Crystal record: Ti4AgC3 (P63/mmc)

The starting structure is a calculated one, made by putting other elements into a structure from the Materials Project or the Crystallography Open Database and relaxing it with the learned potential PET-OMat.

Method
r2SCAN: meta-GGA DFT (our DFT code), gave the structure
PBEsol: plane-wave DFT (our DFT code), relaxed for itself
SevenNet-l3i5: machine-learned potential, relaxed for itself
HSE06: hybrid DFT (our DFT code), relaxed for itself

Computing times, on virtual CPUs of a shared AMD EPYC server
Method | k-points | One run
r2SCAN (our DFT code) | 12×12×2 | 79 s on 1 CPU
r2SCAN (GPAW) | 12×12×2 | not given
PBEsol (our DFT code) | 12×12×2 | 56 s on 1 CPU
MGGAC (VASP) | 12×12×2 | not given
r2SCAN+SOC (our DFT code) | 12×12×2 | 2.3 min on 4 CPUs
HSE06 (our DFT code) | 11×11×2 | 59 s on 8 CPUs
HSEsol (our DFT code) | 11×11×2 | 55 s on 8 CPUs
SevenNet-l3i5 | n/a | under 1 s on 1 CPU
One run is the wall time to compute the 16-atom cell from scratch, at fixed geometry with those k-points, plus any analysis of its bands, orbitals and charges, which differs between methods.

The formation energy's elemental references include diamond-cubic C. HSE06 tends to make a metal's bands too wide and its moments too large, so a GGA is often nearer to measurement. The density of states is a broadened average over interpolated bands, and can be 20% or more from the value at the Fermi level itself. The k-mesh alone can make changes of about 3% in the density of states, so its trend here is hardly resolved.

Structure
The crystal is hexagonal (P63/mmc). Its primitive cell in extended XYZ format, in Å:
16
Lattice="3.0704 0 0 -1.5352 2.659 0 0 0 23.9047" pbc="T T T"
C 0 0 0
C 0 0 11.952
C 0 1.773 14.508
C 1.535 0.886 9.397
C 1.535 0.886 2.556
C 0 1.773 21.349
Ti 0 0 3.611
Ti 0 0 20.294
Ti 0 0 15.563
Ti 0 0 8.342
Ti 0 1.773 1.2
Ti 1.535 0.886 22.705
Ti 1.535 0.886 13.152
Ti 0 1.773 10.752
Ag 0 1.773 5.976
Ag 1.535 0.886 17.929

Properties
Property | Method and value
Formation energy (eV/atom) | r2SCAN gives −0.830, PBEsol gives −0.750, SevenNet-l3i5 gives −0.760, HSE06 gives −0.824
Bulk modulus (GPa) | PBEsol gives 175, SevenNet-l3i5 gives 161, HSE06 gives 172
Density of states within 0.4 eV of E_F (states/eV per atom) | r2SCAN gives 0.43, PBEsol gives 0.46, HSE06 gives 0.32
Shear modulus (GPa) | PBEsol gives 93, SevenNet-l3i5 gives 84, HSE06 gives 95

Stability
At 0 K, PBEsol finds no imaginary vibration at the zone centre.